Relaxed structures: MnFe5PdNi3

The amount of Al in MnFe5PdNi3 was varied, by putting it in place of one Ni atom (site 2 of 3) in cells of 50 and 20 atoms. In each cell the atoms and the lattice relaxed.

MnFe5PdNi3 (P4mm), spin-polarized, relaxed in PBEsol (doubtful):
{"group": "P4mm", "cell": {"a": 2.512, "c": 17.74}, "sites": [["Fe", "1a", 0, 0, 0.0036], ["Fe", "1a", 0, 0, 0.1992], ["Fe", "1a", 0, 0, 0.3947], ["Fe", "1a", 0, 0, 0.5901], ["Fe", "1a", 0, 0, 0.8125], ["Mn", "1b", 0.5, 0.5, 0.9075], ["Ni", "1b", 0.5, 0.5, 0.1011], ["Ni", "1b", 0.5, 0.5, 0.2968], ["Ni", "1b", 0.5, 0.5, 0.4929], ["Pd", "1b", 0.5, 0.5, 0.7015]]}

Al substituting for Ni (site 2 of 3) in MnFe5PdNi3 (P4mm), 6.67% Al, spin-polarized, relaxed in r2SCAN:
{"group": "P4", "cell": {"a": 5.811, "c": 18.023}, "sites": [["Al", "1b", 0.5, 0.5, 0.2992], ["Fe", "1a", 0, 0, 0.0137], ["Fe", "1a", 0, 0, 0.2029], ["Fe", "1a", 0, 0, 0.3955], ["Fe", "1a", 0, 0, 0.586], ["Fe", "1a", 0, 0, 0.8022], ["Fe", "4d", 0.1943, 0.6024, 0.2015], ["Fe", "4d", 0.1949, 0.602, 0.3971], ["Fe", "4d", 0.2001, 0.6001, 0.8022], ["Fe", "4d", 0.2006, 0.5995, 0.014], ["Fe", "4d", 0.2011, 0.599, 0.5856], ["Mn", "1b", 0.5, 0.5, 0.9082], ["Mn", "4d", 0.1, 0.2998, 0.9084], ["Ni", "1b", 0.5, 0.5, 0.1096], ["Ni", "1b", 0.5, 0.5, 0.4893], ["Ni", "4d", 0.0978, 0.3, 0.2994], ["Ni", "4d", 0.0999, 0.2993, 0.4914], ["Ni", "4d", 0.1001, 0.2995, 0.107], ["Pd", "1b", 0.5, 0.5, 0.6938], ["Pd", "4d", 0.0998, 0.3, 0.6935]]}

Al substituting for Ni (site 2 of 3) in MnFe5PdNi3 (P4mm), 6.67% Al, spin-polarized, relaxed in PBEsol (doubtful):
{"group": "P4", "cell": {"a": 5.615, "c": 17.826}, "sites": [["Al", "1b", 0.5, 0.5, 0.297], ["Fe", "1a", 0, 0, 0.0026], ["Fe", "1a", 0, 0, 0.1985], ["Fe", "1a", 0, 0, 0.3956], ["Fe", "1a", 0, 0, 0.5911], ["Fe", "1a", 0, 0, 0.8124], ["Fe", "4d", 0.1957, 0.6024, 0.3971], ["Fe", "4d", 0.1961, 0.6022, 0.197], ["Fe", "4d", 0.2, 0.6, 0.8124], ["Fe", "4d", 0.2003, 0.5993, 0.0026], ["Fe", "4d", 0.2004, 0.5996, 0.5911], ["Mn", "1b", 0.5, 0.5, 0.9067], ["Mn", "4d", 0.0999, 0.3, 0.9068], ["Ni", "1b", 0.5, 0.5, 0.1006], ["Ni", "1b", 0.5, 0.5, 0.4933], ["Ni", "4d", 0.0955, 0.3, 0.2969], ["Ni", "4d", 0.0996, 0.2996, 0.1001], ["Ni", "4d", 0.0996, 0.2998, 0.4942], ["Pd", "1b", 0.5, 0.5, 0.7018], ["Pd", "4d", 0.1, 0.3, 0.7019]]}

Al substituting for Ni (site 2 of 3) in MnFe5PdNi3 (P4mm), 16.7% Al, spin-polarized, relaxed in r2SCAN:
20
Lattice="-2.5945 2.5945 0 -2.5945 -2.5945 0 2.5945 0 18.203" pbc="T T T"
Fe -2.595 0 0.219
Fe 0 0 0.219
Ni -1.297 -1.297 1.91
Ni -1.297 1.297 1.901
Fe -2.595 0 3.604
Fe 0 0 3.604
Al -1.297 -1.297 5.447
Ni -1.297 1.297 5.447
Fe -2.595 0 7.288
Fe 0 0 7.288
Ni -1.297 -1.297 8.987
Ni -1.297 1.297 8.988
Fe -2.594 0 10.695
Fe 0 0 10.695
Pd -1.297 -1.297 12.648
Pd -1.297 1.297 12.643
Fe -2.595 0 14.604
Fe 0 0 14.604
Mn -1.297 -1.297 16.519
Mn -1.297 1.297 16.517

Al substituting for Ni (site 2 of 3) in MnFe5PdNi3 (P4mm), 16.7% Al, spin-polarized, relaxed in PBEsol (doubtful):
20
Lattice="-2.5119 2.5119 0 -2.5119 -2.5119 0 2.5119 0 17.935" pbc="T T T"
Fe -2.512 0 0.024
Fe 0 0 0.024
Ni -1.256 -1.256 1.757
Ni -1.256 1.256 1.766
Fe -2.512 0 3.481
Fe 0 0 3.481
Al -1.256 -1.256 5.328
Ni -1.256 1.256 5.327
Fe -2.512 0 7.176
Fe 0 0 7.176
Ni -1.256 -1.256 8.899
Ni -1.256 1.256 8.896
Fe -2.512 0 10.626
Fe 0 0 10.626
Pd -1.256 -1.256 12.595
Pd -1.256 1.256 12.604
Fe -2.512 0 14.567
Fe 0 0 14.567
Mn -1.256 -1.256 16.247
Mn -1.256 1.256 16.247
